Relaxed structures: In3GaN4

Biaxial strain was applied to In3GaN4 in the (0001) plane. Positive strain is tensile. Indices refer to the conventional cell of the ordered crystal (P3m1). The atoms and the rest of the lattice relaxed, so that the only stress is the imposed one.

In3GaN4 (P3m1), -2% biaxial strain in the (0001) plane, relaxed in PBE (VASP):
{"group": "P3m1", "cell": {"a": 3.423, "c": 11.516}, "sites": [["Ga", "1b", "1/3", "2/3", 0.4957], ["In", "1b", "1/3", "2/3", 0.9976], ["In", "1c", "2/3", "1/3", 0.2569], ["In", "1c", "2/3", "1/3", 0.738], ["N", "1b", "1/3", "2/3", 0.3268], ["N", "1b", "1/3", "2/3", 0.8092], ["N", "1c", "2/3", "1/3", 0.0686], ["N", "1c", "2/3", "1/3", 0.5472]]}

In3GaN4 (P3m1), -1% biaxial strain in the (0001) plane, relaxed in PBE (VASP):
{"group": "P3m1", "cell": {"a": 3.458, "c": 11.443}, "sites": [["Ga", "1b", "1/3", "2/3", 0.4961], ["In", "1b", "1/3", "2/3", 0.9985], ["In", "1c", "2/3", "1/3", 0.2578], ["In", "1c", "2/3", "1/3", 0.739], ["N", "1b", "1/3", "2/3", 0.3257], ["N", "1b", "1/3", "2/3", 0.8084], ["N", "1c", "2/3", "1/3", 0.0677], ["N", "1c", "2/3", "1/3", 0.5467]]}

In3GaN4 (P3m1), +1% biaxial strain in the (0001) plane, relaxed in PBE (VASP):
{"group": "P3m1", "cell": {"a": 3.528, "c": 11.297}, "sites": [["Ga", "1b", "1/3", "2/3", 0.4967], ["In", "1b", "1/3", "2/3", 0.0004], ["In", "1c", "2/3", "1/3", 0.2596], ["In", "1c", "2/3", "1/3", 0.741], ["N", "1b", "1/3", "2/3", 0.3237], ["N", "1b", "1/3", "2/3", 0.8069], ["N", "1c", "2/3", "1/3", 0.066], ["N", "1c", "2/3", "1/3", 0.5457]]}

In3GaN4 (P3m1), +2% biaxial strain in the (0001) plane, relaxed in PBE (VASP):
{"group": "P3m1", "cell": {"a": 3.563, "c": 11.223}, "sites": [["Ga", "1b", "1/3", "2/3", 0.497], ["In", "1b", "1/3", "2/3", 0.0013], ["In", "1c", "2/3", "1/3", 0.2605], ["In", "1c", "2/3", "1/3", 0.742], ["N", "1b", "1/3", "2/3", 0.3227], ["N", "1b", "1/3", "2/3", 0.8062], ["N", "1c", "2/3", "1/3", 0.0652], ["N", "1c", "2/3", "1/3", 0.5452]]}

In3GaN4 (P3m1), +2% biaxial strain in the (0001) plane, other dimensions held, relaxed in PBE (VASP):
{"group": "P3m1", "cell": {"a": 3.563, "c": 11.367}, "sites": [["Ga", "1b", "1/3", "2/3", 0.4964], ["In", "1b", "1/3", "2/3", 0.0006], ["In", "1c", "2/3", "1/3", 0.2597], ["In", "1c", "2/3", "1/3", 0.7414], ["N", "1b", "1/3", "2/3", 0.3234], ["N", "1b", "1/3", "2/3", 0.8068], ["N", "1c", "2/3", "1/3", 0.0659], ["N", "1c", "2/3", "1/3", 0.5458]]}
